Hexagonal Ti6AgAl from first principles

This crystal was modelled from Ti6AgSn (P-6m2) by replacing Sn by Al.

r2SCAN: meta-GGA DFT (our DFT code), gave the structure
HSE06: hybrid DFT (our DFT code), at the r2SCAN geometry
PBEsol: plane-wave DFT (our DFT code), relaxed for itself
PET-OMat-S: machine-learned potential, relaxed for itself

Computing times, on virtual CPUs of a shared AMD EPYC server
Method | k-points | One run
r2SCAN (our DFT code) | 8×8×8 | 69 s on 1 CPU
PBEsol (our DFT code) | 8×8×8 | 44 s on 1 CPU
MS1 (VASP) | 8×8×8 | not given
r2SCAN+SOC (our DFT code) | 8×8×8 | 2.1 min on 2 CPUs
HSE06 (our DFT code) | 7×7×7 | 3.1 min on 6 CPUs
HISS (our DFT code) | 7×7×7 | 3.3 min on 6 CPUs
PET-OMat-S | n/a | under 1 s on 1 CPU
PBEsol+DMFT (w2dynamics) | 8×8×8 | not given
One run is the wall time to compute the 8-atom cell from scratch, at fixed geometry with those k-points, plus any analysis of its bands, orbitals and charges, which differs between methods. DMFT's k-points and times are for primitive cells, which can have fewer atoms, and one run covers its bands and all the iterations of its loop.

HSE06 tends to make a metal's bands too wide and its moments too large, so a GGA is often nearer to measurement. The density of states is a broadened average over interpolated bands, and can be 20% or more from the value at the Fermi level itself. A review of the runs doubts the density of states, as the average over energy may be far from the value at the Fermi level itself, and can even change the other way.

Formation energy (eV/atom): r2SCAN gives −0.083, PBEsol gives −0.100, PET-OMat-S gives −0.089
Volume per atom (Å³): r2SCAN gives 16.81, PBEsol gives 16.35, PET-OMat-S gives 17.00
Bulk modulus (GPa): PBEsol gives 123, PET-OMat-S gives 105
Density of states at E_F (states/eV per atom): r2SCAN gives 1.40, HSE06 gives 1.00, PBEsol gives 1.43
Shear modulus (GPa): PBEsol gives 47, PET-OMat-S gives 47
Debye temperature from elasticity (K): PBEsol gives 390, PET-OMat-S gives 393
Highest phonon at Γ (cm⁻¹): PBEsol gives 306, PET-OMat-S gives 295

It has no band gap in r2SCAN, and the states at the Fermi level are mainly Ti d. It has none in HSE06 or HISS either. Dynamical mean-field theory (PBEsol+DMFT in w2dynamics; U = 3.7 eV and J = 0.57 eV on Ti d) describes the paramagnet at 600 K. Such results depend on U and J. The paramagnet is a Fermi liquid. It has a mass enhancement of 1.3 and no large unscreened d moment.

At 0 K, r2SCAN finds no imaginary vibration in a supercell of 96 atoms.

The crystal is hexagonal (P-6m2). Its primitive cell in POSCAR format:
Ti6AgAl
1.0
5.7411 0 0
-2.8706 4.972 0
0 0 4.7107
Ti Ag Al
6 1 1
Direct
0.4946 0.5054 0
0.0107 0.5054 0
0.4946 0.9893 0
0.8339 0.1661 0.5
0.3322 0.1661 0.5
0.8339 0.6678 0.5
0 0 0
0.3333 0.6667 0.5